Relaxed structures: Ca2RuGa3

In Ca2RuGa3, a fraction x of the Ca atoms was replaced by Li. Every composition used one cell of 12 atoms with 4 of these sites, and the atoms and the lattice relaxed.

Ca2RuGa3 (R-3m), relaxed in r2SCAN (our DFT code):
{"group": "R-3m", "cell": {"a": 5.502, "c": 12.967}, "sites": [["Ca", "6c", 0, 0, 0.3719], ["Ga", "9d", 0, 0.5, 0.5], ["Ru", "3a", 0, 0, 0]]}

Ca2RuGa3 (R-3m), relaxed in SOGGA (VASP):
{"group": "R-3m", "cell": {"a": 5.456, "c": 12.826}, "sites": [["Ca", "6c", 0, 0, 0.3722], ["Ga", "9d", 0, 0.5, 0.5], ["Ru", "3a", 0, 0, 0]]}

Ca2RuGa3 (R-3m), relaxed in r2SCAN+SOC (our DFT code):
{"group": "R-3m", "cell": {"a": 5.503, "c": 12.963}, "sites": [["Ca", "6c", 0, 0, 0.3719], ["Ga", "9d", 0, 0.5, 0.5], ["Ru", "3a", 0, 0, 0]]}

Ca2RuGa3 (R-3m), relaxed in HSE06 (our DFT code):
{"group": "R-3m", "cell": {"a": 5.519, "c": 13.012}, "sites": [["Ca", "6c", 0, 0, 0.3714], ["Ga", "9d", 0, 0.5, 0.5], ["Ru", "3a", 0, 0, 0]]}

LiCa3Ru2Ga6 (R3m), relaxed in PBEsol (our DFT code):
{"group": "R3m", "cell": {"a": 5.445, "c": 25.063}, "sites": [["Ca", "3a", 0, 0, 0.311], ["Ca", "3a", 0, 0, 0.6876], ["Ca", "3a", 0, 0, 0.8153], ["Ga", "9b", 0.0005, 0.5003, 0.2493], ["Ga", "9b", 0.003, 0.5015, 0.7521], ["Li", "3a", 0, 0, 0.1807], ["Ru", "3a", 0, 0, 0.5023], ["Ru", "3a", 0, 0, 0.9988]]}

LiCa3Ru2Ga6 (R3m), relaxed in SOGGA (VASP):
{"group": "R3m", "cell": {"a": 5.431, "c": 25.02}, "sites": [["Ca", "3a", 0, 0, 0.3108], ["Ca", "3a", 0, 0, 0.6877], ["Ca", "3a", 0, 0, 0.8151], ["Ga", "9b", 0.0004, 0.5002, 0.2493], ["Ga", "9b", 0.003, 0.5015, 0.7521], ["Li", "3a", 0, 0, 0.181], ["Ru", "3a", 0, 0, 0.5023], ["Ru", "3a", 0, 0, 0.9988]]}

LiCa3Ru2Ga6 (R3m), relaxed in HSE06 (our DFT code):
{"group": "R3m", "cell": {"a": 5.49, "c": 25.348}, "sites": [["Ca", "3a", 0, 0, 0.3115], ["Ca", "3a", 0, 0, 0.6873], ["Ca", "3a", 0, 0, 0.8156], ["Ga", "9b", 0.0007, 0.5003, 0.2491], ["Ga", "9b", 0.0028, 0.5014, 0.7524], ["Li", "3a", 0, 0, 0.1799], ["Ru", "3a", 0, 0, 0.5028], ["Ru", "3a", 0, 0, 0.9984]]}

LiCaRuGa3 (R3m), relaxed in PBEsol (our DFT code):
{"group": "R3m", "cell": {"a": 5.415, "c": 12.206}, "sites": [["Ca", "3a", 0, 0, 0.3744], ["Ga", "9b", 0.0044, 0.5022, 0.4972], ["Li", "3a", 0, 0, 0.6353], ["Ru", "3a", 0, 0, 0.9987]]}

LiCaRuGa3 (R3m), relaxed in SOGGA (VASP):
{"group": "R3m", "cell": {"a": 5.399, "c": 12.186}, "sites": [["Ca", "3a", 0, 0, 0.6253], ["Ga", "9b", 0.1688, 0.3376, 0.8361], ["Li", "3a", 0, 0, 0.3652], ["Ru", "3a", 0, 0, 0.0014]]}

LiCaRuGa3 (R3m), relaxed in r2SCAN+SOC (our DFT code):
{"group": "R3m", "cell": {"a": 5.444, "c": 12.285}, "sites": [["Ca", "3a", 0, 0, 0.3743], ["Ga", "9b", 0.0046, 0.5023, 0.497], ["Li", "3a", 0, 0, 0.6363], ["Ru", "3a", 0, 0, 0.9984]]}

LiCaRuGa3 (R3m), relaxed in HSE06 (our DFT code):
{"group": "R3m", "cell": {"a": 5.462, "c": 12.274}, "sites": [["Ca", "3a", 0, 0, 0.6261], ["Ga", "9b", 0.1692, 0.3384, 0.8364], ["Li", "3a", 0, 0, 0.3638], ["Ru", "3a", 0, 0, 0.0011]]}

Li3CaRu2Ga6 (R3m), relaxed in PBEsol (our DFT code):
{"group": "R3m", "cell": {"a": 5.366, "c": 23.912}, "sites": [["Ca", "3a", 0, 0, 0.3125], ["Ga", "9b", 0.007, 0.5035, 0.7528], ["Ga", "9b", 0.1672, 0.3344, 0.5818], ["Li", "3a", 0, 0, 0.1819], ["Li", "3a", 0, 0, 0.686], ["Li", "3a", 0, 0, 0.8155], ["Ru", "3a", 0, 0, 0.5002], ["Ru", "3a", 0, 0, 0]]}

Li3CaRu2Ga6 (R3m), relaxed in SOGGA (VASP):
{"group": "R3m", "cell": {"a": 5.347, "c": 23.876}, "sites": [["Ca", "3a", 0, 0, 0.3124], ["Ga", "9b", 0.0069, 0.5034, 0.7528], ["Ga", "9b", 0.1672, 0.3345, 0.5818], ["Li", "3a", 0, 0, 0.1821], ["Li", "3a", 0, 0, 0.6863], ["Li", "3a", 0, 0, 0.8151], ["Ru", "3a", 0, 0, 0.5002], ["Ru", "3a", 0, 0, 0]]}

Li3CaRu2Ga6 (R3m), relaxed in HSE06 (our DFT code):
{"group": "R3m", "cell": {"a": 5.416, "c": 23.912}, "sites": [["Ca", "3a", 0, 0, 0.687], ["Ga", "9b", 0.0003, 0.5002, 0.7518], ["Ga", "9b", 0.1712, 0.3424, 0.58], ["Li", "3a", 0, 0, 0.1847], ["Li", "3a", 0, 0, 0.3144], ["Li", "3a", 0, 0, 0.8182], ["Ru", "3a", 0, 0, 0.0006], ["Ru", "3a", 0, 0, 0.4998]]}

Li2RuGa3 (R-3m), relaxed in r2SCAN (our DFT code):
{"group": "R-3m", "cell": {"a": 5.338, "c": 11.714}, "sites": [["Ga", "9d", 0, 0.5, 0.5], ["Li", "6c", 0, 0, 0.3692], ["Ru", "3a", 0, 0, 0]]}

Li2RuGa3 (R-3m), relaxed in PBEsol (our DFT code):
{"group": "R-3m", "cell": {"a": 5.323, "c": 11.666}, "sites": [["Ga", "9d", 0, 0.5, 0.5], ["Li", "6c", 0, 0, 0.3698], ["Ru", "3a", 0, 0, 0]]}

Li2RuGa3 (R-3m), relaxed in SOGGA (VASP):
{"group": "R-3m", "cell": {"a": 5.303, "c": 11.647}, "sites": [["Ga", "9d", 0, 0.5, 0.5], ["Li", "6c", 0, 0, 0.3704], ["Ru", "3a", 0, 0, 0]]}

Li2RuGa3 (R-3m), relaxed in r2SCAN+SOC (our DFT code):
{"group": "R-3m", "cell": {"a": 5.337, "c": 11.716}, "sites": [["Ga", "9d", 0, 0.5, 0.5], ["Li", "6c", 0, 0, 0.3692], ["Ru", "3a", 0, 0, 0]]}

Li2RuGa3 (R-3m), relaxed in HSE06 (our DFT code):
{"group": "R-3m", "cell": {"a": 5.373, "c": 11.618}, "sites": [["Ga", "9d", 0, 0.5, 0.5], ["Li", "6c", 0, 0, 0.3699], ["Ru", "3a", 0, 0, 0]]}
